C8H18Rh3N6O8 (P-1)

C8H18Rh3N6O8 was modelled from C8H18Co3N6O8 (P-1) by replacing Co by Rh.

rVV10: plane-wave DFT (our DFT code), gave the structure
HSE06: hybrid DFT (our DFT code), at the rVV10 geometry

Computing times, on virtual CPUs of a shared AMD EPYC server
Method | k-points | One run
rVV10 (our DFT code) | 4×5×5 | 2.1 min on 4 CPUs
r2SCAN+rVV10 (VASP) | 4×5×5 | not given
MS0 (VASP) | 4×5×5 | not given
HSE06 (our DFT code) | 3×3×3 | 52 s on 12 CPUs
PBEsol+DMFT (w2dynamics) | 4×4×4 | not given
One run is the wall time to compute the 43-atom cell from scratch, at fixed geometry with those k-points, plus any analysis of its bands, orbitals and charges, which differs between methods. DMFT's k-points and times are for primitive cells, which can have fewer atoms, and one run covers its bands and all the iterations of its loop.

The formation energy's elemental references include diamond-cubic C. The spins were started parallel, and another order may lie lower.

The crystal is triclinic, P-1 (No. 2), with a = 8.197 Å, b = 8.297 Å, c = 8.346 Å, α = 68.2°, β = 69.9°, γ = 69.9°. Its sites are H 2i (0.074, 0.095, 0.639), 2i (0.110, 0.598, 0.080), 2i (0.639, 0.074, 0.086), 2i (0.104, 0.755, 0.292), 2i (0.735, 0.335, 0.098), 2i (0.295, 0.105, 0.756), 2i (0.123, 0.950, 0.281), 2i (0.931, 0.324, 0.118), 2i (0.284, 0.125, 0.948); C 2i (0.446, 0.586, 0.214), 2i (0.593, 0.211, 0.445), 2i (0.212, 0.443, 0.577), 2i (0.277, 0.264, 0.270); N 2i (0.043, 0.890, 0.263), 2i (0.870, 0.306, 0.040), 2i (0.265, 0.045, 0.891); O 2i (0.483, 0.723, 0.132), 2i (0.729, 0.130, 0.482), 2i (0.123, 0.492, 0.702), 2i (0.216, 0.202, 0.206); Rh 2i (0.378, 0.370, 0.373), 1a (0, 0, 0).

Band gap (eV): rVV10 gives 1.10, HSE06 gives 3.05
Formation energy (eV/atom): rVV10 gives −0.491
Spin moment per atom (μB): rVV10 gives 0.02, HSE06 gives 0.02
Volume per atom (Å³): rVV10 gives 11.15

In rVV10 the valence edge is mainly Rh d; the conduction edge is mainly C p and Rh d. Dynamical mean-field theory (PBEsol+DMFT in w2dynamics; U = 4.5 eV and J = 0.67 eV on Rh d; a static U of 6 eV on N p and 8 eV on O p) describes the paramagnet at 600 K. Such results depend on U and J, and a gap is typically 0.6 eV off. The paramagnet is an insulator, whose states are 64% Rh d just below the gap and 0% just above. It has a gap of about 1.2 eV and unscreened d moments of up to 0.9 μB.

At 0 K, rVV10 finds no imaginary vibration at the zone centre.